Relaxed structures: Ti5Ta2Nb

One point defect at a time was put into Ti5Ta2Nb: Ti vacancy (site 1 of 3); Ta-on-Nb antisite. The perfect cell has 32 atoms. Its lattice was held, and the atoms relaxed.

Ti5Ta2Nb (Fmm2), relaxed in r2SCAN:
{"group": "Fmm2", "cell": {"a": 6.73, "b": 8.783, "c": 9.473}, "sites": [["Nb", "4a", 0, 0, 0.4939], ["Ta", "8c", 0, 0.2493, 0.2035], ["Ti", "4a", 0, 0, 0.0008], ["Ti", "8b", 0.25, 0.25, 0.4534], ["Ti", "8d", 0.2482, 0, 0.7452]]}

Ti5Ta2Nb (Fmm2), relaxed in PBEsol:
{"group": "Fmm2", "cell": {"a": 6.578, "b": 8.804, "c": 9.34}, "sites": [["Nb", "4a", 0, 0, 0.4909], ["Ta", "8c", 0, 0.2469, 0.2057], ["Ti", "4a", 0, 0, 0.9991], ["Ti", "8b", 0.25, 0.25, 0.4559], ["Ti", "8d", 0.2458, 0, 0.7428]]}

A neutral Ti vacancy (site 1 of 3) in Ti5Ta2Nb (Fmm2), 32-atom cell, relaxed in r2SCAN:
{"group": "Imm2", "cell": {"a": 8.783, "b": 13.46, "c": 9.473}, "sites": [["Nb", "2a", 0, 0, 0.5144], ["Nb", "2b", 0, 0.5, 0.5118], ["Nb", "4d", 0, 0.2465, 0.0051], ["Ta", "4c", 0.2364, 0, 0.8041], ["Ta", "4c", 0.2417, 0, 0.2816], ["Ta", "8e", 0.2453, 0.2489, 0.2944], ["Ti", "2a", 0, 0, 0.0115], ["Ti", "4d", 0, 0.1245, 0.2525], ["Ti", "4d", 0, 0.1306, 0.7534], ["Ti", "4d", 0, 0.245, 0.506], ["Ti", "4d", 0, 0.3725, 0.7579], ["Ti", "4d", 0, 0.387, 0.2547], ["Ti", "8e", 0.2338, 0.3844, 0.0419], ["Ti", "8e", 0.2475, 0.3716, 0.5475]]}

A neutral Ti vacancy (site 1 of 3) in Ti5Ta2Nb (Fmm2), 32-atom cell, relaxed in PBEsol:
{"group": "Imm2", "cell": {"a": 8.804, "b": 13.156, "c": 9.34}, "sites": [["Nb", "2a", 0, 0, 0.5189], ["Nb", "2b", 0, 0.5, 0.5179], ["Nb", "4d", 0, 0.2457, 0.0088], ["Ta", "4c", 0.2345, 0, 0.8011], ["Ta", "4c", 0.2466, 0, 0.275], ["Ta", "8e", 0.2433, 0.2489, 0.2922], ["Ti", "2a", 0, 0, 0.0146], ["Ti", "4d", 0, 0.122, 0.2581], ["Ti", "4d", 0, 0.132, 0.7579], ["Ti", "4d", 0, 0.2439, 0.507], ["Ti", "4d", 0, 0.371, 0.7614], ["Ti", "4d", 0, 0.3874, 0.2589], ["Ti", "8e", 0.2324, 0.3855, 0.0386], ["Ti", "8e", 0.2464, 0.3702, 0.5432]]}

A neutral Ta-on-Nb antisite in Ti5Ta2Nb (Fmm2), 32-atom cell, relaxed in r2SCAN:
{"group": "Imm2", "cell": {"a": 8.783, "b": 13.46, "c": 9.473}, "sites": [["Nb", "2b", 0, 0.5, 0.0063], ["Nb", "4d", 0, 0.2498, 0.5056], ["Ta", "2a", 0, 0, 0.0042], ["Ta", "4c", 0.2472, 0, 0.2951], ["Ta", "4c", 0.2483, 0, 0.7983], ["Ta", "8e", 0.2496, 0.2507, 0.7967], ["Ti", "2a", 0, 0, 0.4993], ["Ti", "2b", 0, 0.5, 0.4991], ["Ti", "4d", 0, 0.1247, 0.7546], ["Ti", "4d", 0, 0.1264, 0.2536], ["Ti", "4d", 0, 0.2492, 0.9992], ["Ti", "4d", 0, 0.3749, 0.2557], ["Ti", "4d", 0, 0.3765, 0.7557], ["Ti", "8e", 0.2492, 0.3744, 0.5468], ["Ti", "8e", 0.2495, 0.3753, 0.0466]]}

A neutral Ta-on-Nb antisite in Ti5Ta2Nb (Fmm2), 32-atom cell, relaxed in PBEsol:
{"group": "Imm2", "cell": {"a": 8.804, "b": 13.156, "c": 9.34}, "sites": [["Nb", "2b", 0, 0.5, 0.0097], ["Nb", "4d", 0, 0.2501, 0.5086], ["Ta", "2a", 0, 0, 0.0068], ["Ta", "4c", 0.2448, 0, 0.293], ["Ta", "4c", 0.2499, 0, 0.7962], ["Ta", "8e", 0.2472, 0.2507, 0.7944], ["Ti", "2a", 0, 0, 0.5009], ["Ti", "2b", 0, 0.5, 0.501], ["Ti", "4d", 0, 0.1241, 0.7559], ["Ti", "4d", 0, 0.1277, 0.2559], ["Ti", "4d", 0, 0.2493, 0.001], ["Ti", "4d", 0, 0.3738, 0.2582], ["Ti", "4d", 0, 0.3779, 0.7583], ["Ti", "8e", 0.2491, 0.3742, 0.5444], ["Ti", "8e", 0.2495, 0.3754, 0.0442]]}
